Relaxed structures: Sc5SbSe4

In Sc5SbSe4, one Se atom in 12 (site 1 of 2) was replaced by S, Cl or Te. All runs used one cell of 30 atoms, in which the atoms and the lattice relaxed.

Sc5SbSe4 (C2/m), relaxed in r2SCAN:
{"group": "C2/m", "cell": {"a": 6.805, "b": 19.605, "c": 3.918, "beta": 125.05}, "sites": [["Sb", "2d", 0, 0.5, 0.5], ["Sc", "2a", 0, 0, 0], ["Sc", "4g", 0, 0.1996, 0], ["Sc", "4g", 0, 0.3929, 0], ["Se", "4h", 0, 0.101, 0.5], ["Se", "4h", 0, 0.2966, 0.5]]}

Sc5SbSe4 (C2/m), relaxed in PBEsol:
{"group": "C2/m", "cell": {"a": 6.719, "b": 19.363, "c": 3.869, "beta": 125.04}, "sites": [["Sb", "2d", 0, 0.5, 0.5], ["Sc", "2a", 0, 0, 0], ["Sc", "4g", 0, 0.199, 0], ["Sc", "4g", 0, 0.3919, 0], ["Se", "4h", 0, 0.1004, 0.5], ["Se", "4h", 0, 0.2961, 0.5]]}

S substituting for Se (site 1 of 2) in Sc5SbSe4 (C2/m), 1 in 12, relaxed in r2SCAN:
30
Lattice="3.9068 5.5555 0 7.816 -5.5573 0 1.9534 2.7778 -9.785" pbc="T T T"
Sc 9.894 2.779 -9.632
Sc 13.551 2.774 -9.632
Se 7.81 2.74 -7.804
Se 3.912 2.815 -7.804
S 11.722 2.776 -7.796
Sc 7.797 -0.179 -7.706
Sc 11.74 0.177 -7.706
Sc 7.814 5.555 -7.676
Sc 9.646 -2.818 -5.985
Sc 9.892 2.815 -5.985
Sc 5.861 2.777 -5.868
Se 5.857 0.009 -5.814
Se 9.769 -0.001 -5.801
Se 5.865 5.546 -5.814
Se 7.816 -2.779 -3.972
Se 3.875 2.786 -4.013
Se 7.847 2.768 -4.013
Sc 3.908 -0.001 -3.911
Sc 7.768 -0.031 -3.902
Sc 3.954 5.585 -3.902
Sc 5.856 -2.771 -2.09
Sc 1.959 2.77 -2.09
Sc 5.861 2.777 -2.108
Se 1.933 -0.004 -1.958
Se 5.882 0.003 -1.958
Se 9.769 -0.001 -1.98
Sc 3.908 -0.001 -0.055
Sb 7.816 -2.779 -0.002
Sb 3.923 2.778 -0.007
Sb 7.799 2.776 -0.007

S substituting for Se (site 1 of 2) in Sc5SbSe4 (C2/m), 1 in 12, relaxed in PBEsol:
30
Lattice="3.8598 5.4886 0 7.7137 -5.4844 0 1.9299 2.7443 -9.6625" pbc="T T T"
Sc 9.764 2.749 -9.522
Sc 13.385 2.746 -9.522
Se 7.711 2.702 -7.721
S 11.574 2.748 -7.704
Se 3.865 2.789 -7.721
Sc 7.699 -0.159 -7.594
Sc 11.591 0.166 -7.594
Sc 7.718 5.49 -7.56
Sc 9.535 -2.772 -5.912
Sc 9.754 2.779 -5.912
Sc 5.788 2.746 -5.805
Se 5.781 0.01 -5.727
Se 9.645 0.003 -5.724
Se 5.794 5.481 -5.727
Se 7.755 2.738 -3.979
Se 3.821 2.753 -3.979
Se 7.715 -2.741 -3.931
Sc 3.858 0.001 -3.836
Sc 7.678 -0.022 -3.845
Sc 3.897 5.513 -3.845
Sc 5.777 -2.734 -2.081
Sc 1.939 2.737 -2.081
Sc 5.788 2.746 -2.12
Se 1.897 -0.003 -1.912
Se 5.819 0.006 -1.912
Se 9.645 0.003 -1.943
Sb 7.715 -2.741 -0.003
Sc 3.858 0.001 -0.047
Sb 3.883 2.746 -0.009
Sb 7.693 2.745 -0.009

S substituting for Se (site 1 of 2) in Sc5SbSe4 (C2/m), 1 in 12, relaxed in HSE06:
30
Lattice="3.8873 5.5267 0 7.8009 -5.5452 0 1.9437 2.7633 -9.7497" pbc="T T T"
Sc 13.48 2.741 -9.56
Sc 9.888 2.755 -9.56
Se 7.774 2.709 -7.776
S 11.684 2.748 -7.773
Se 3.905 2.806 -7.776
Sc 7.771 -0.224 -7.678
Sc 11.709 0.193 -7.678
Sc 7.783 5.521 -7.623
Sc 9.586 -2.828 -5.996
Sc 9.894 2.797 -5.996
Se 5.839 0.003 -5.797
Se 9.74 -0.015 -5.766
Sc 5.84 2.757 -5.84
Se 5.84 5.511 -5.797
Se 7.797 -2.779 -3.953
Se 7.828 2.744 -4.009
Se 3.851 2.77 -4.009
Sc 3.896 -0.006 -3.897
Sc 7.708 -0.047 -3.883
Sc 3.971 5.562 -3.883
Sc 5.838 -2.768 -2.083
Sc 1.954 2.756 -2.083
Sc 5.84 2.757 -2.109
Se 9.74 -0.015 -1.981
Se 1.922 -0.007 -1.94
Se 5.87 -0.005 -1.94
Sc 3.896 -0.006 -0.095
Sb 7.797 -2.779 -0.005
Sb 3.917 2.76 -0.006
Sb 7.762 2.754 -0.006

Cl substituting for Se (site 1 of 2) in Sc5SbSe4 (C2/m), 1 in 12, relaxed in r2SCAN:
30
Lattice="3.9164 5.5685 0 7.8421 -5.5751 0 1.9582 2.7843 -9.8445" pbc="T T T"
Sb 5.929 -0.027 -9.815
Sb 9.799 -0.005 -9.813
Sc 5.878 2.782 -9.796
Sb 5.827 5.591 -9.815
Se 3.892 2.717 -7.867
Se 7.864 2.847 -7.867
Sc 7.836 5.566 -7.781
Sc 7.879 0.203 -7.701
Cl 11.757 2.779 -7.69
Sc 3.876 5.361 -7.701
Sc 5.878 2.782 -5.952
Se 5.897 -0.042 -5.851
Se 9.799 -0.005 -5.855
Se 5.858 5.606 -5.851
Sc 9.658 2.692 -5.829
Sc 2.097 2.873 -5.829
Se 7.841 -2.79 -4.037
Se 3.968 2.769 -3.964
Se 7.787 2.795 -3.964
Sc 11.684 -0.058 -3.943
Sc 3.92 -0.002 -3.946
Sc 7.914 0.047 -3.943
Sc 5.886 -2.811 -2.098
Sc 9.795 -2.769 -2.098
Se 2.007 0.01 -2.058
Se 5.832 -0.014 -2.058
Sc 5.878 2.782 -2.054
Se 9.799 -0.005 -1.955
Sc 0.174 0.013 -0.193
Sc 7.665 -0.018 -0.193

Cl substituting for Se (site 1 of 2) in Sc5SbSe4 (C2/m), 1 in 12, relaxed in PBEsol:
30
Lattice="3.87 5.5019 0 7.7402 -5.502 0 1.935 2.7509 -9.7142" pbc="T T T"
Sb 5.859 -0.02 -9.686
Sb 9.675 0 -9.689
Sc 5.805 2.751 -9.671
Sb 5.751 5.521 -9.686
Se 3.843 2.689 -7.773
Se 7.767 2.813 -7.773
Sc 7.74 5.502 -7.653
Sc 7.779 0.189 -7.585
Cl 11.61 2.751 -7.634
Sc 3.831 5.312 -7.585
Sc 5.805 2.751 -5.881
Se 5.826 -0.035 -5.766
Se 9.675 0 -5.757
Sc 9.547 2.685 -5.761
Sc 2.063 2.817 -5.761
Se 5.784 5.537 -5.766
Se 7.74 -2.751 -4.001
Sc 3.87 0 -3.896
Sc 7.798 0.037 -3.869
Sc 11.553 -0.038 -3.869
Se 3.924 2.74 -3.92
Se 7.686 2.762 -3.92
Sc 5.815 -2.773 -2.102
Sc 9.665 -2.729 -2.102
Se 1.986 0.011 -2.014
Se 5.754 -0.011 -2.014
Sc 5.805 2.751 -2.035
Se 9.675 0 -1.914
Sc 0.157 0.01 -0.173
Sc 7.584 -0.01 -0.173

Cl substituting for Se (site 1 of 2) in Sc5SbSe4 (C2/m), 1 in 12, relaxed in HSE06:
30
Lattice="3.8982 5.5443 0 7.8215 -5.5619 0 1.9491 2.7722 -9.8121" pbc="T T T"
Sb 5.922 -0.035 -9.778
Sb 9.766 -0.015 -9.784
Sb 5.789 5.568 -9.778
Sc 5.856 2.766 -9.744
Se 3.873 2.693 -7.849
Se 7.839 2.84 -7.849
Sc 7.805 5.538 -7.765
Sc 7.866 0.208 -7.659
Sc 3.846 5.325 -7.659
Cl 11.716 2.758 -7.637
Sc 5.856 2.766 -5.958
Se 5.879 -0.058 -5.826
Se 9.766 -0.015 -5.843
Sc 9.6 2.641 -5.813
Sc 2.111 2.892 -5.813
Se 5.832 5.591 -5.826
Se 7.817 -2.787 -4.032
Sc 11.603 -0.087 -3.932
Sc 3.907 -0.006 -3.924
Sc 7.93 0.058 -3.932
Se 3.968 2.749 -3.948
Se 7.744 2.784 -3.948
Sc 5.865 -2.807 -2.099
Sc 9.769 -2.767 -2.099
Se 2.002 0.01 -2.064
Se 5.811 -0.022 -2.064
Sc 5.856 2.766 -2.036
Se 9.766 -0.015 -1.929
Sc 0.191 0.018 -0.204
Sc 7.622 -0.029 -0.204

Te substituting for Se (site 1 of 2) in Sc5SbSe4 (C2/m), 1 in 12, relaxed in r2SCAN:
30
Lattice="3.9387 5.5983 0 7.8712 -5.5938 0 1.9694 2.7991 -9.8611" pbc="T T T"
Sb 9.842 0.004 -9.855
Sb 5.927 0 -9.848
Sc 5.906 2.801 -9.834
Sb 5.885 5.601 -9.848
Se 3.941 2.746 -7.867
Te 11.811 2.803 -7.886
Se 7.871 2.855 -7.867
Sc 7.875 5.6 -7.775
Sc 7.889 0.157 -7.725
Sc 3.923 5.444 -7.725
Sc 5.906 2.801 -5.919
Se 5.907 -0.013 -5.849
Se 9.842 0.004 -5.848
Sc 9.723 2.736 -5.836
Sc 2.089 2.865 -5.836
Se 5.905 5.614 -5.849
Se 7.872 -2.795 -4.015
Se 3.981 2.783 -3.963
Se 7.831 2.818 -3.963
Sc 3.937 0.001 -3.946
Sc 7.909 0.056 -3.946
Sc 3.903 5.546 -3.946
Sc 5.901 -2.815 -2.104
Sc 9.844 -2.776 -2.104
Sc 5.906 2.801 -2.074
Se 2.002 0.01 -2.039
Se 5.871 -0.007 -2.039
Se 9.842 0.004 -2
Sc 0.108 0.002 -0.135
Sc 7.765 0.001 -0.135

Te substituting for Se (site 1 of 2) in Sc5SbSe4 (C2/m), 1 in 12, relaxed in PBEsol:
30
Lattice="3.8915 5.5295 0 7.7663 -5.5178 0 1.9457 2.7647 -9.7396" pbc="T T T"
Sb 5.862 0.001 -9.722
Sb 9.715 0.01 -9.729
Sc 5.832 2.769 -9.713
Sb 5.801 5.536 -9.722
Se 3.885 2.708 -7.782
Se 7.778 2.829 -7.782
Te 11.661 2.774 -7.809
Sc 7.777 5.533 -7.66
Sc 7.789 0.164 -7.606
Sc 3.874 5.373 -7.606
Sc 5.832 2.769 -5.862
Se 5.836 -0.01 -5.773
Se 9.715 0.01 -5.759
Sc 9.602 2.722 -5.77
Sc 2.061 2.815 -5.77
Se 5.827 5.547 -5.773
Se 7.769 -2.755 -3.982
Sc 3.886 0.004 -3.907
Sc 7.8 0.049 -3.88
Se 3.939 2.753 -3.918
Se 7.725 2.784 -3.918
Sc 3.863 5.488 -3.88
Sc 5.829 -2.774 -2.103
Sc 9.709 -2.736 -2.103
Se 1.991 0.011 -2.011
Se 5.781 -0.003 -2.011
Se 9.715 0.01 -1.955
Sc 5.832 2.769 -2.048
Sc 0.121 0.003 -0.139
Sc 7.65 0.005 -0.139

Te substituting for Se (site 1 of 2) in Sc5SbSe4 (C2/m), 1 in 12, relaxed in HSE06:
30
Lattice="3.921 5.5729 0 7.8526 -5.5803 0 1.9605 2.7864 -9.8108" pbc="T T T"
Sb 5.919 -0.007 -9.794
Sb 9.811 -0.006 -9.805
Sc 5.885 2.784 -9.771
Sb 5.851 5.575 -9.794
Se 3.924 2.726 -7.835
Se 7.846 2.842 -7.835
Te 11.772 2.78 -7.841
Sc 7.874 0.155 -7.663
Sc 3.896 5.413 -7.663
Sc 7.846 5.57 -7.741
Sc 5.885 2.784 -5.894
Se 5.887 -0.032 -5.814
Se 9.811 -0.006 -5.822
Sc 9.663 2.68 -5.808
Sc 2.107 2.887 -5.808
Se 5.883 5.6 -5.814
Se 7.851 -2.793 -4.01
Sc 11.71 -0.092 -3.932
Sc 3.925 -0.002 -3.916
Sc 7.913 0.079 -3.932
Se 3.977 2.754 -3.938
Se 7.793 2.814 -3.938
Sc 5.882 -2.82 -2.106
Sc 9.82 -2.765 -2.106
Sc 5.885 2.784 -2.063
Se 1.993 0.012 -2.033
Se 5.856 -0.017 -2.033
Se 9.811 -0.006 -1.979
Sc 0.109 0.004 -0.143
Sc 7.74 -0.009 -0.143
